Ta2HfB6 (P6/mmm)

Ta2HfB6 was built from Ta2NbB6 (P6/mmm) by replacing Nb by Hf.

Method
The geometry is from r2SCAN (our DFT code, 500 eV cutoff) under symmetry constraints. Values from PBEsol (our DFT code) and the machine-learned potential SevenNet-0 follow a separate relaxation.

Computing times, on virtual CPUs of a shared AMD EPYC server
Method | k-points | One run
r2SCAN (our DFT code) | 7×7×10 | 32 s on 1 CPU
PBEsol (our DFT code) | 7×7×10 | 14 s on 1 CPU
SCAN (GPAW) | 7×7×10 | not given
mBEEF (VASP) | 7×7×10 | not given
HSE06 (our DFT code) | 7×7×10 | 37 s on 4 CPUs
SevenNet-0 | n/a | under 1 s on 1 CPU
One run is the wall time to compute the 9-atom cell from scratch, at fixed geometry with those k-points, plus any analysis of its bands, orbitals and charges, which differs between methods.

The resistivity is only the part that phonons cause in a perfect, ordered crystal, by the Boltzmann equation with harmonic phonons and no thermal expansion. In tests, half of 74 compounds measured 1.1 to 2 times r2SCAN's value, or 1.2 to 2.1 times PBEsol's, in part from their defects. A quarter measured more, carbides often several times as much, and a few about a third less than was computed. Spin-orbit coupling is left out, and can matter with Hf or Ta: in tests with Ta, W, Re, Ir and Pt, leaving it out put the resistivity 4 to 36% low. The mean over directions is the inverse of the mean conductivity, and is near a polycrystal's value.

Structure
The crystal is hexagonal, P6/mmm (No. 191), with a = 5.379 Å, c = 3.352 Å. Its sites are B 6k (0, 0.3349, 1/2); Hf 1a (0, 0, 0); Ta 2c (1/3, 2/3, 0).

Properties
Formation energy (eV/atom): r2SCAN gives −0.815, PBEsol gives −0.844, SevenNet-0 gives −0.834
Volume per atom (Å³): r2SCAN gives 9.33, PBEsol gives 9.23, SevenNet-0 gives 9.48
Resistivity from phonons at 300 K (mean over directions), in μΩ cm: PBEsol gives 7.49
Bulk modulus (GPa): PBEsol gives 300, SevenNet-0 gives 305

It has no band gap in r2SCAN, and the states at the Fermi level are mainly Ta d and B p. It has none in HSE06 either.

Stability
At 0 K, r2SCAN finds an imaginary vibration in a supercell of 324 atoms, which may only come from too few k-points, though PBEsol finds no imaginary vibration in a supercell of 144 atoms.